Relaxed structures: CdZn3S2Se2

In CdZn3S2Se2, one Cd atom in 4 was replaced by Cu, In or Au. All runs used one cell of 32 atoms, in which the atoms and the lattice relaxed.

CdZn3S2Se2 (Cm), relaxed in r2SCAN:
{"group": "Cm", "cell": {"a": 13.268, "b": 3.983, "c": 6.912, "beta": 99.66}, "sites": [["Cd", "2a", 0.2554, 0.5, 0.2432], ["S", "2a", 0.1803, 0, 0.0471], ["S", "2a", 0.4491, 0.5, 0.3144], ["Se", "2a", 0.1844, 0.5, 0.5742], ["Se", "2a", 0.4346, 0, 0.8136], ["Zn", "2a", 0.0019, 0, 0.0041], ["Zn", "2a", 0.2465, 0, 0.7588], ["Zn", "2a", 0.4978, 0, 0.4947]]}

Cu substituting for Cd in CdZn3S2Se2 (Cm), 1 in 4, relaxed in r2SCAN:
32
Lattice="-6.5892 -5.9244 -0.0308 -5.4179 1.9692 -6.7804 7.7579 -1.9774 -6.7289" pbc="T T T"
Zn -4.229 -5.934 -13.517
Cd -1.162 -3.957 -11.885
S 1.293 0 -11.393
Zn -4.907 -3.909 -10.231
Zn 1.735 -1.97 -10.161
Se -2.519 -3.937 -9.659
Se 4.108 -1.958 -9.596
Se -2.523 -0.043 -9.64
Zn -8.482 -3.936 -8.487
Zn -1.892 -5.89 -8.353
Zn -1.89 -2 -8.332
Se 0.547 -5.921 -8.036
Se -6.067 -3.956 -8.048
Se 0.54 -1.956 -7.999
Zn -5.337 -5.904 -6.733
Zn 1.14 -3.951 -6.688
Zn -5.344 -2.007 -6.733
S -9.673 -3.966 -6.51
S -3.042 -5.768 -6.358
S 3.468 -3.945 -6.444
S -3.051 -2.134 -6.346
Cu -2.332 -3.953 -5.166
Cd 4.23 -1.937 -5.113
Cd -2.341 -0.049 -5.137
S -0.063 -3.95 -4.675
S -6.449 -1.974 -4.652
S 0.136 -0.009 -4.628
Zn -5.964 -3.957 -3.453
Zn 0.511 -2.027 -3.441
Se -3.556 -3.952 -3.066
Zn -3.061 -2.023 -1.675
Se -0.638 -2 -1.246

Cu substituting for Cd in CdZn3S2Se2 (Cm), 1 in 4, relaxed in PBEsol:
32
Lattice="-6.543 -5.8853 -0.0283 -5.3761 1.9546 -6.731 7.7051 -1.9636 -6.6857" pbc="T T T"
Zn -4.194 -5.896 -13.42
Cd -1.151 -3.931 -11.799
S 1.283 0.001 -11.316
Zn -4.873 -3.881 -10.164
Zn 1.722 -1.959 -10.097
Se -2.499 -3.911 -9.59
Se -2.501 -0.042 -9.575
Se 4.083 -1.948 -9.535
Zn -8.419 -3.907 -8.424
Zn -1.878 -5.855 -8.289
Zn -1.874 -1.985 -8.266
Se 0.547 -5.881 -7.982
Se -6.017 -3.93 -7.991
Se 0.542 -1.943 -7.945
Zn -5.291 -5.867 -6.682
Zn -5.297 -1.993 -6.683
Zn 1.136 -3.925 -6.638
S -9.6 -3.939 -6.456
S 3.448 -3.919 -6.396
S -3.013 -5.726 -6.302
S -3.021 -2.124 -6.289
Cu -2.308 -3.928 -5.129
Cd 4.2 -1.925 -5.081
Cd -2.323 -0.048 -5.104
S -0.073 -3.923 -4.648
S -6.405 -1.963 -4.62
S 0.133 -0.009 -4.6
Zn -5.923 -3.933 -3.429
Zn 0.505 -2.015 -3.425
Se -3.526 -3.926 -3.056
Zn -3.039 -2.016 -1.662
Se -0.631 -1.987 -1.24

Cu substituting for Cd in CdZn3S2Se2 (Cm), 1 in 4, relaxed in HSE06:
32
Lattice="-6.6315 -5.9647 -0.0129 -5.4402 1.9894 -6.813 7.8079 -1.9706 -6.7677" pbc="T T T"
Zn -4.242 -5.948 -13.567
Cd -1.166 -3.956 -11.934
S 1.3 0.021 -11.456
Zn -4.926 -3.914 -10.271
Zn 1.75 -1.961 -10.214
Se -2.52 -3.948 -9.7
Se -2.519 -0.023 -9.695
Se 4.14 -1.951 -9.65
Zn -8.528 -3.946 -8.505
Zn -1.898 -5.907 -8.376
Zn -1.896 -1.99 -8.37
Se 0.555 -5.943 -8.064
Se -6.094 -3.969 -8.077
Se 0.553 -1.956 -8.039
Zn -5.364 -2.007 -6.757
Zn -5.373 -5.93 -6.748
Zn 1.161 -3.958 -6.713
S -9.72 -3.986 -6.508
S 3.507 -3.957 -6.469
S -3.065 -5.81 -6.372
S -3.06 -2.124 -6.373
Cu -2.34 -3.974 -5.184
Cd -2.357 -0.042 -5.161
Cd 4.253 -1.935 -5.14
S -0.046 -3.967 -4.693
S -6.496 -1.982 -4.669
S 0.124 -0.001 -4.655
Zn -6.002 -3.978 -3.457
Zn 0.523 -2.03 -3.461
Se -3.585 -3.982 -3.069
Zn -3.072 -2.033 -1.682
Se -0.636 -2.01 -1.255

In substituting for Cd in CdZn3S2Se2 (Cm), 1 in 4, relaxed in r2SCAN:
32
Lattice="-6.6919 -5.9887 -0.0463 -5.512 1.9842 -6.8625 7.858 -1.993 -6.7826" pbc="T T T"
Zn -4.321 -5.996 -13.656
Cd -1.22 -4.001 -12.007
S 1.292 -0.003 -11.5
Zn -4.919 -4.019 -10.299
Zn 1.722 -1.999 -10.273
Se -2.538 -4.017 -9.742
Se 4.117 -1.997 -9.725
Se -2.52 0.011 -9.738
Zn -1.935 -6.012 -8.49
Zn -8.616 -3.988 -8.523
Zn -1.946 -2.009 -8.501
Se 0.499 -5.985 -8.083
Se -6.181 -3.99 -8.147
Se 0.489 -2.02 -8.107
Zn 1.232 -3.991 -6.803
Zn -5.532 -1.99 -6.846
Zn 1.134 -0.02 -6.811
S -3.236 -6.044 -6.565
S -9.854 -3.999 -6.57
S 3.55 -3.994 -6.502
S -3.205 -1.984 -6.547
In -2.323 -4.029 -5.213
Cd -2.388 -0.007 -5.185
Cd 4.308 -2.007 -5.141
S -6.582 -1.998 -4.726
S 0.105 0.002 -4.679
S 0.278 -3.978 -4.643
Zn -6.165 -3.991 -3.489
Zn 0.609 -1.965 -3.43
Se -3.767 -3.984 -2.929
Zn -3.096 -1.984 -1.684
Se -0.663 -1.977 -1.291

In substituting for Cd in CdZn3S2Se2 (Cm), 1 in 4, relaxed in PBEsol:
32
Lattice="-6.6399 -5.9506 -0.0347 -5.4613 1.9757 -6.8127 7.8117 -1.9838 -6.7541" pbc="T T T"
Zn -4.26 -5.959 -13.566
Cd -1.189 -3.974 -11.934
S 1.299 -0.006 -11.44
Zn -4.875 -3.997 -10.238
Zn 1.725 -1.989 -10.222
Se -2.505 -3.988 -9.688
Se 4.105 -1.986 -9.673
Se -2.492 0.009 -9.681
Zn -1.898 -5.969 -8.438
Zn -8.535 -3.97 -8.449
Zn -1.91 -1.996 -8.448
Se -6.114 -3.966 -8.091
Se 0.51 -2.004 -8.065
Se 0.518 -5.952 -8.04
Zn 1.233 -3.967 -6.77
Zn -5.476 -1.979 -6.794
Zn 1.145 -0.017 -6.769
S -3.18 -5.997 -6.512
S -9.763 -3.973 -6.505
S 3.534 -3.967 -6.456
S -3.158 -1.966 -6.502
In -2.319 -3.992 -5.154
Cd 4.286 -1.993 -5.112
Cd -2.361 -0.004 -5.142
S -6.526 -1.985 -4.692
S 0.113 0.002 -4.656
S 0.252 -3.958 -4.632
Zn -6.12 -3.965 -3.467
Zn 0.597 -1.955 -3.418
Se -3.739 -3.96 -2.883
Zn -3.068 -1.964 -1.655
Se -0.649 -1.968 -1.282

Au substituting for Cd in CdZn3S2Se2 (Cm), 1 in 4, relaxed in r2SCAN:
32
Lattice="-6.5773 -5.8879 -0.0813 -5.4986 2.0004 -6.8464 7.7812 -2.0643 -6.7369" pbc="T T T"
Cd -1.231 -3.987 -11.985
S 1.231 -0.085 -11.449
Zn -4.901 -4.032 -10.258
Zn 1.685 -2.054 -10.212
Se -2.52 -3.997 -9.721
Se 4.07 -2.04 -9.67
Se -2.568 -0.038 -9.719
Zn -8.54 -3.9 -8.605
Zn -1.899 -5.974 -8.435
Zn -1.935 -2.022 -8.44
Se 0.553 -5.997 -8.095
Se -6.134 -3.981 -8.126
Se 0.496 -2.021 -8.034
Zn -5.34 -5.925 -6.814
Zn 1.17 -4.025 -6.759
Zn -5.545 -1.979 -6.837
Zn -5.478 1.983 -6.812
S -9.737 -3.907 -6.623
S -3.053 -5.805 -6.471
S 3.488 -3.99 -6.458
S -3.241 -1.977 -6.525
Au -2.067 -3.594 -5.271
Cd -2.374 -0.014 -5.182
Cd 4.247 -1.956 -5.144
S -6.537 -1.968 -4.712
S 0.106 -0.051 -4.656
S 0.156 -4.052 -4.617
Zn -6.001 -3.951 -3.526
Zn 0.542 -2.035 -3.424
Se -3.596 -3.92 -3.066
Zn -3.11 -1.988 -1.701
Se -0.68 -1.988 -1.274

Au substituting for Cd in CdZn3S2Se2 (Cm), 1 in 4, relaxed in PBEsol:
32
Lattice="-6.5796 -5.8943 -0.0431 -5.4277 1.9647 -6.7877 7.7402 -1.9744 -6.7112" pbc="T T T"
Zn -4.246 -5.906 -13.507
Cd -1.19 -3.936 -11.879
S 1.262 -0.005 -11.382
Zn -4.883 -3.929 -10.205
Zn 1.698 -1.973 -10.16
Se -2.509 -3.939 -9.649
Se 4.069 -1.969 -9.608
Se -2.513 -0.008 -9.642
Zn -8.487 -3.907 -8.46
Zn -1.897 -5.898 -8.371
Zn -1.91 -1.981 -8.365
Se -6.08 -3.934 -8.055
Se 0.523 -5.904 -8.017
Se 0.506 -1.971 -8.004
Zn -5.387 -5.894 -6.758
Zn -5.402 -1.972 -6.757
Zn 1.165 -3.94 -6.699
S -9.684 -3.938 -6.501
S -3.103 -5.835 -6.428
S 3.475 -3.929 -6.423
S -3.12 -2.024 -6.426
Au -2.233 -3.92 -5.174
Cd 4.226 -1.936 -5.097
Cd -2.35 -0.039 -5.135
S -6.471 -1.966 -4.67
S 0.109 -3.937 -4.622
S 0.111 -0.008 -4.633
Zn -6.002 -3.936 -3.46
Zn 0.544 -1.978 -3.418
Se -3.622 -3.928 -2.986
Zn -3.064 -1.991 -1.668
Se -0.651 -1.968 -1.264
